Relaxed structures: Ce2Pt4ZnSn3

In Ce2Pt4ZnSn3, every Sn atom was replaced by Al or Pb. Each began in the structure of Ce2Pt4ZnSn3, and the atoms and the lattice relaxed within its symmetry.

Ce2Pt4ZnAl3 (P-4m2), held on the lattice of Ce2Pt4ZnSn3, spin-polarized, relaxed in PBEsol (GPAW):
{"group": "P-4m2", "cell": {"a": 4.413, "c": 10.739}, "sites": [["Al", "1d", 0, 0, 0.5], ["Al", "2g", 0, 0.5, 0.8781], ["Ce", "2g", 0, 0.5, 0.2509], ["Pt", "1a", 0, 0, 0], ["Pt", "1b", 0.5, 0.5, 0], ["Pt", "2g", 0, 0.5, 0.6379], ["Zn", "1c", 0.5, 0.5, 0.5]]}
